Computed properties of In5AlNAs5 (Cm)

The starting structure is that of InAs (F-43m), with 1/6 of the As replaced by N and 1/6 of the In replaced by Al in one ordered arrangement.

The geometry is from r2SCAN (VASP, 520 eV cutoff) under symmetry constraints. Values from PBEsol (Quantum ESPRESSO) and the machine-learned potential PET-OMat-S follow a separate relaxation.

Computing times, on virtual CPUs of a shared Intel Xeon server
Method | k-points | One run
r2SCAN (VASP) | 8×5×8 | not given
r2SCAN (GPAW) | 8×5×8 | 61 min on 8 CPUs
PBEsol (Quantum ESPRESSO) | 8×5×8 | not given
TM (VASP) | 8×5×8 | not given
PET-OMat-S | n/a | under 1 s on 1 CPU
One run is the wall time to compute the 12-atom cell from scratch, at fixed geometry with those k-points, plus any analysis of its bands, orbitals and charges, which differs between methods.

The density of states is a broadened average over interpolated bands, and can be 20% or more from the value at the Fermi level itself.

{"space_group": "Cm (No. 8)", "abc_angstrom": [21.289, 4.144, 7.196], "angles": [90, 109.66, 90], "sites": [["N", "2a", 0.1563, 0, 0.4937], ["Al", "2a", 0.0618, 0, 0.3986], ["As", "2a", 0.01, 0, 0.0337], ["As", "2a", 0.5086, 0, 0.4809], ["As", "2a", 0.669, 0, 0.0035], ["As", "2a", 0.3279, 0, 0.9858], ["As", "2a", 0.8285, 0, 0.5082], ["In", "2a", 0.5406, 0, 0.8643], ["In", "2a", 0.1979, 0, 0.8239], ["In", "2a", 0.6944, 0, 0.3985], ["In", "2a", 0.8817, 0, 0.8911], ["In", "2a", 0.3734, 0, 0.3679]]}

Method | Formation energy (eV/atom) | Volume per atom (Å³) | Bulk modulus (GPa) | Density of states within 0.4 eV of E_F (states/eV per atom)
r2SCAN | −0.322 | 24.91 | n/a | 0.11
PBEsol | −0.153 | 24.64 | n/a | 0.14
PET-OMat-S | −0.177 | 25.83 | 55 | n/a

It has no band gap in r2SCAN, and the states at the Fermi level are mainly As p. The tight-binding model GFN1-xTB has no result, as it failed a test of convergence.

At 0 K, PET-OMat-S finds no imaginary vibration in a supercell of 24 atoms.